Relaxed structures: InAlO3

One point defect at a time was put into InAlO3: O vacancy; In-on-Al antisite. The perfect cell has 40 atoms. Its lattice was held, and the atoms relaxed.

A neutral In-on-Al antisite in InAlO3 (R3c), 40-atom cell, relaxed in r2SCAN (VASP):
{"group": "R3", "cell": {"a": 10.29, "c": 13.319}, "sites": [["Al", "3a", 0, 0, 0.8508], ["Al", "9b", 0.0009, 0.5004, 0.3513], ["Al", "9b", 0.1659, 0.8325, 0.1844], ["In", "3a", 0, 0, 0.1275], ["In", "3a", 0, 0, 0.3541], ["In", "3a", 0, 0, 0.6308], ["In", "9b", 0.0068, 0.5045, 0.6297], ["In", "9b", 0.1692, 0.3397, 0.4648], ["O", "9b", 0.0016, 0.805, 0.0901], ["O", "9b", 0.0035, 0.6997, 0.5932], ["O", "9b", 0.0064, 0.3084, 0.086], ["O", "9b", 0.0068, 0.1995, 0.5881], ["O", "9b", 0.0225, 0.1685, 0.2488], ["O", "9b", 0.0327, 0.8708, 0.7581], ["O", "9b", 0.1712, 0.0369, 0.9235], ["O", "9b", 0.1777, 0.701, 0.0941]]}

A neutral In-on-Al antisite in InAlO3 (R3c), 40-atom cell, relaxed in PBEsol (VASP):
{"group": "R3", "cell": {"a": 10.301, "c": 13.337}, "sites": [["Al", "3a", 0, 0, 0.8508], ["Al", "9b", 0.0002, 0.5008, 0.851], ["Al", "9b", 0.0008, 0.5003, 0.3513], ["In", "3a", 0, 0, 0.1279], ["In", "3a", 0, 0, 0.3545], ["In", "3a", 0, 0, 0.6308], ["In", "9b", 0.0067, 0.5046, 0.6298], ["In", "9b", 0.1691, 0.3398, 0.4649], ["O", "9b", 0.002, 0.8054, 0.0902], ["O", "9b", 0.004, 0.6998, 0.593], ["O", "9b", 0.0069, 0.3088, 0.0862], ["O", "9b", 0.0069, 0.1993, 0.5882], ["O", "9b", 0.0218, 0.1677, 0.2488], ["O", "9b", 0.0322, 0.8707, 0.7581], ["O", "9b", 0.1715, 0.0366, 0.9236], ["O", "9b", 0.177, 0.7006, 0.0936]]}
